Relaxed structures: Zr2Ir3CuSi4

Biaxial strain was applied to Zr2Ir3CuSi4 in the (001) plane. Positive strain is tensile. The atoms and the rest of the lattice relaxed, so that the only stress is the imposed one.

Zr2Ir3CuSi4 (P-4m2), relaxed in optPBE-vdW (VASP):
{"group": "P-4m2", "cell": {"a": 3.988, "c": 10.051}, "sites": [["Cu", "1b", 0.5, 0.5, 0], ["Ir", "1a", 0, 0, 0], ["Ir", "2g", 0, 0.5, 0.6321], ["Si", "1c", 0.5, 0.5, 0.5], ["Si", "1d", 0, 0, 0.5], ["Si", "2g", 0, 0.5, 0.864], ["Zr", "2g", 0, 0.5, 0.2414]]}

Zr2Ir3CuSi4 (P-4m2), +1% biaxial strain in the (001) plane, relaxed in r2SCAN (our DFT code):
{"group": "P-4m2", "cell": {"a": 3.965, "c": 9.92}, "sites": [["Cu", "1b", 0.5, 0.5, 0], ["Ir", "1a", 0, 0, 0], ["Ir", "2g", 0, 0.5, 0.6315], ["Si", "1c", 0.5, 0.5, 0.5], ["Si", "1d", 0, 0, 0.5], ["Si", "2g", 0, 0.5, 0.8645], ["Zr", "2g", 0, 0.5, 0.2409]]}

Zr2Ir3CuSi4 (P-4m2), +1% biaxial strain in the (001) plane, relaxed in PBEsol (our DFT code):
{"group": "P-4m2", "cell": {"a": 3.973, "c": 9.775}, "sites": [["Cu", "1b", 0.5, 0.5, 0], ["Ir", "1a", 0, 0, 0], ["Ir", "2g", 0, 0.5, 0.6303], ["Si", "1c", 0.5, 0.5, 0.5], ["Si", "1d", 0, 0, 0.5], ["Si", "2g", 0, 0.5, 0.8655], ["Zr", "2g", 0, 0.5, 0.247]]}

Zr2Ir3CuSi4 (P-4m2), +1% biaxial strain in the (001) plane, relaxed in optPBE-vdW (VASP):
{"group": "P-4m2", "cell": {"a": 4.028, "c": 9.899}, "sites": [["Cu", "1b", 0.5, 0.5, 0], ["Ir", "1a", 0, 0, 0], ["Ir", "2g", 0, 0.5, 0.6301], ["Si", "1c", 0.5, 0.5, 0.5], ["Si", "1d", 0, 0, 0.5], ["Si", "2g", 0, 0.5, 0.8649], ["Zr", "2g", 0, 0.5, 0.2458]]}

Zr2Ir3CuSi4 (P-4m2), +1% biaxial strain in the (001) plane, relaxed in HSE06 (our DFT code):
{"group": "P-4m2", "cell": {"a": 4.0, "c": 9.71}, "sites": [["Cu", "1b", 0.5, 0.5, 0], ["Ir", "1a", 0, 0, 0], ["Ir", "2g", 0, 0.5, 0.6287], ["Si", "1c", 0.5, 0.5, 0.5], ["Si", "1d", 0, 0, 0.5], ["Si", "2g", 0, 0.5, 0.8652], ["Zr", "2g", 0, 0.5, 0.2485]]}

Zr2Ir3CuSi4 (P-4m2), +2% biaxial strain in the (001) plane, relaxed in r2SCAN (our DFT code):
{"group": "P-4m2", "cell": {"a": 4.004, "c": 9.777}, "sites": [["Cu", "1b", 0.5, 0.5, 0], ["Ir", "1a", 0, 0, 0], ["Ir", "2g", 0, 0.5, 0.6297], ["Si", "1c", 0.5, 0.5, 0.5], ["Si", "1d", 0, 0, 0.5], ["Si", "2g", 0, 0.5, 0.8654], ["Zr", "2g", 0, 0.5, 0.2452]]}

Zr2Ir3CuSi4 (P-4m2), +2% biaxial strain in the (001) plane, relaxed in PBEsol (our DFT code):
{"group": "P-4m2", "cell": {"a": 4.012, "c": 9.646}, "sites": [["Cu", "1b", 0.5, 0.5, 0], ["Ir", "1a", 0, 0, 0], ["Ir", "2g", 0, 0.5, 0.6286], ["Si", "1c", 0.5, 0.5, 0.5], ["Si", "1d", 0, 0, 0.5], ["Si", "2g", 0, 0.5, 0.8663], ["Zr", "2g", 0, 0.5, 0.2501]]}

Zr2Ir3CuSi4 (P-4m2), +2% biaxial strain in the (001) plane, relaxed in optPBE-vdW (VASP):
{"group": "P-4m2", "cell": {"a": 4.067, "c": 9.765}, "sites": [["Cu", "1b", 0.5, 0.5, 0], ["Ir", "1a", 0, 0, 0], ["Ir", "2g", 0, 0.5, 0.6284], ["Si", "1c", 0.5, 0.5, 0.5], ["Si", "1d", 0, 0, 0.5], ["Si", "2g", 0, 0.5, 0.8659], ["Zr", "2g", 0, 0.5, 0.2496]]}

Zr2Ir3CuSi4 (P-4m2), +2% biaxial strain in the (001) plane, relaxed in HSE06 (our DFT code):
{"group": "P-4m2", "cell": {"a": 4.04, "c": 9.589}, "sites": [["Cu", "1b", 0.5, 0.5, 0], ["Ir", "1a", 0, 0, 0], ["Ir", "2g", 0, 0.5, 0.6271], ["Si", "1c", 0.5, 0.5, 0.5], ["Si", "1d", 0, 0, 0.5], ["Si", "2g", 0, 0.5, 0.8662], ["Zr", "2g", 0, 0.5, 0.2532]]}

Zr2Ir3CuSi4 (P-4m2), +3% biaxial strain in the (001) plane, relaxed in r2SCAN (our DFT code):
{"group": "P-4m2", "cell": {"a": 4.043, "c": 9.644}, "sites": [["Cu", "1b", 0.5, 0.5, 0], ["Ir", "1a", 0, 0, 0], ["Ir", "2g", 0, 0.5, 0.6279], ["Si", "1c", 0.5, 0.5, 0.5], ["Si", "1d", 0, 0, 0.5], ["Si", "2g", 0, 0.5, 0.8664], ["Zr", "2g", 0, 0.5, 0.2502]]}

Zr2Ir3CuSi4 (P-4m2), +3% biaxial strain in the (001) plane, relaxed in PBEsol (our DFT code):
{"group": "P-4m2", "cell": {"a": 4.051, "c": 9.529}, "sites": [["Cu", "1b", 0.5, 0.5, 0], ["Ir", "1a", 0, 0, 0], ["Ir", "2g", 0, 0.5, 0.6269], ["Si", "1c", 0.5, 0.5, 0.5], ["Si", "1d", 0, 0, 0.5], ["Si", "2g", 0, 0.5, 0.8672], ["Zr", "2g", 0, 0.5, 0.2525]]}

Zr2Ir3CuSi4 (P-4m2), +3% biaxial strain in the (001) plane, relaxed in optPBE-vdW (VASP):
{"group": "P-4m2", "cell": {"a": 4.107, "c": 9.644}, "sites": [["Cu", "1b", 0.5, 0.5, 0], ["Ir", "1a", 0, 0, 0], ["Ir", "2g", 0, 0.5, 0.6267], ["Si", "1c", 0.5, 0.5, 0.5], ["Si", "1d", 0, 0, 0.5], ["Si", "2g", 0, 0.5, 0.8669], ["Zr", "2g", 0, 0.5, 0.2527]]}

Zr2Ir3CuSi4 (P-4m2), +3% biaxial strain in the (001) plane, relaxed in HSE06 (our DFT code):
{"group": "P-4m2", "cell": {"a": 4.079, "c": 9.48}, "sites": [["Cu", "1b", 0.5, 0.5, 0], ["Ir", "1a", 0, 0, 0], ["Ir", "2g", 0, 0.5, 0.6257], ["Si", "1c", 0.5, 0.5, 0.5], ["Si", "1d", 0, 0, 0.5], ["Si", "2g", 0, 0.5, 0.8673], ["Zr", "2g", 0, 0.5, 0.2569]]}

Zr2Ir3CuSi4 (P-4m2), +3% biaxial strain in the (001) plane, other dimensions held, relaxed in r2SCAN (our DFT code):
{"group": "P-4m2", "cell": {"a": 4.043, "c": 10.072}, "sites": [["Cu", "1b", 0.5, 0.5, 0], ["Ir", "1a", 0, 0, 0], ["Ir", "2g", 0, 0.5, 0.6302], ["Si", "1c", 0.5, 0.5, 0.5], ["Si", "1d", 0, 0, 0.5], ["Si", "2g", 0, 0.5, 0.8639], ["Zr", "2g", 0, 0.5, 0.2394]]}

Zr2Ir3CuSi4 (P-4m2), +3% biaxial strain in the (001) plane, other dimensions held, relaxed in PBEsol (our DFT code):
{"group": "P-4m2", "cell": {"a": 4.051, "c": 9.922}, "sites": [["Cu", "1b", 0.5, 0.5, 0], ["Ir", "1a", 0, 0, 0], ["Ir", "2g", 0, 0.5, 0.6289], ["Si", "1c", 0.5, 0.5, 0.5], ["Si", "1d", 0, 0, 0.5], ["Si", "2g", 0, 0.5, 0.8651], ["Zr", "2g", 0, 0.5, 0.2477]]}

Zr2Ir3CuSi4 (P-4m2), +3% biaxial strain in the (001) plane, other dimensions held, relaxed in optPBE-vdW (VASP):
{"group": "P-4m2", "cell": {"a": 4.107, "c": 10.05}, "sites": [["Cu", "1b", 0.5, 0.5, 0], ["Ir", "1a", 0, 0, 0], ["Ir", "2g", 0, 0.5, 0.6287], ["Si", "1c", 0.5, 0.5, 0.5], ["Si", "1d", 0, 0, 0.5], ["Si", "2g", 0, 0.5, 0.8644], ["Zr", "2g", 0, 0.5, 0.246]]}

Zr2Ir3CuSi4 (P-4m2), +3% biaxial strain in the (001) plane, other dimensions held, relaxed in HSE06 (our DFT code):
{"group": "P-4m2", "cell": {"a": 4.079, "c": 9.844}, "sites": [["Cu", "1b", 0.5, 0.5, 0], ["Ir", "1a", 0, 0, 0], ["Ir", "2g", 0, 0.5, 0.6272], ["Si", "1c", 0.5, 0.5, 0.5], ["Si", "1d", 0, 0, 0.5], ["Si", "2g", 0, 0.5, 0.8649], ["Zr", "2g", 0, 0.5, 0.2531]]}
